Relaxed structures: Mn2FeCo

In Mn2FeCo, one Mn atom in 16 (next to 2 Co, 4 Fe and 6 Mn) was replaced by Cu, Mo or Re. All runs used one cell of 32 atoms, in which the atoms and the lattice relaxed.

Mn2FeCo (Pmm2), relaxed in PBEsol:
{"group": "Pmm2", "cell": {"a": 2.436, "b": 3.876, "c": 4.249}, "sites": [["Co", "1d", 0.5, 0.5, 0.8301], ["Fe", "1a", 0, 0, 0.6685], ["Mn", "1b", 0, 0.5, 0.3397], ["Mn", "1c", 0.5, 0, 0.1617]]}

Cu substituting for Mn (next to 2 Co, 4 Fe and 6 Mn) in Mn2FeCo (Pmm2), 1 in 16, spin-polarized, relaxed in PBEsol (doubtful):
{"group": "Imm2", "cell": {"a": 7.779, "b": 9.764, "c": 8.503}, "sites": [["Co", "4c", 0.247, 0.5, 0.9156], ["Co", "4c", 0.2495, 0, 0.9148], ["Co", "8e", 0.2498, 0.2494, 0.4151], ["Cu", "2a", 0, 0, 0.5825], ["Fe", "4d", 0, 0.1253, 0.331], ["Fe", "4d", 0, 0.126, 0.8357], ["Fe", "4d", 0, 0.375, 0.3348], ["Fe", "4d", 0, 0.3758, 0.8346], ["Mn", "2a", 0, 0, 0.0797], ["Mn", "2b", 0, 0.5, 0.081], ["Mn", "2b", 0, 0.5, 0.5803], ["Mn", "4d", 0, 0.2484, 0.0818], ["Mn", "4d", 0, 0.2512, 0.5821], ["Mn", "8e", 0.2451, 0.3732, 0.1702], ["Mn", "8e", 0.2488, 0.3759, 0.6687]]}

Re substituting for Mn (next to 2 Co, 4 Fe and 6 Mn) in Mn2FeCo (Pmm2), 1 in 16, relaxed in PBEsol:
{"group": "Imm2", "cell": {"a": 7.793, "b": 9.793, "c": 8.542}, "sites": [["Co", "4c", 0.2462, 0.5, 0.9114], ["Co", "4c", 0.2499, 0, 0.9149], ["Co", "8e", 0.2496, 0.2497, 0.4155], ["Fe", "4d", 0, 0.127, 0.838], ["Fe", "4d", 0, 0.1274, 0.3292], ["Fe", "4d", 0, 0.3737, 0.8338], ["Fe", "4d", 0, 0.375, 0.3362], ["Mn", "2a", 0, 0, 0.08], ["Mn", "2b", 0, 0.5, 0.0811], ["Mn", "2b", 0, 0.5, 0.5816], ["Mn", "4d", 0, 0.2497, 0.0799], ["Mn", "4d", 0, 0.2544, 0.5807], ["Mn", "8e", 0.2434, 0.3725, 0.172], ["Mn", "8e", 0.2493, 0.3752, 0.6693], ["Re", "2a", 0, 0, 0.5815]]}

Re substituting for Mn (next to 2 Co, 4 Fe and 6 Mn) in Mn2FeCo (Pmm2), 1 in 16, relaxed in r2SCAN:
{"group": "Imm2", "cell": {"a": 7.807, "b": 9.813, "c": 8.569}, "sites": [["Co", "4c", 0.2462, 0.5, 0.9111], ["Co", "4c", 0.2498, 0, 0.9146], ["Co", "8e", 0.2495, 0.2496, 0.4155], ["Fe", "4d", 0, 0.1271, 0.8381], ["Fe", "4d", 0, 0.1274, 0.3291], ["Fe", "4d", 0, 0.3735, 0.834], ["Fe", "4d", 0, 0.375, 0.3365], ["Mn", "2a", 0, 0, 0.0796], ["Mn", "2b", 0, 0.5, 0.081], ["Mn", "2b", 0, 0.5, 0.5815], ["Mn", "4d", 0, 0.2496, 0.0796], ["Mn", "4d", 0, 0.2545, 0.5805], ["Mn", "8e", 0.2428, 0.3724, 0.1723], ["Mn", "8e", 0.249, 0.3752, 0.6696], ["Re", "2a", 0, 0, 0.5814]]}
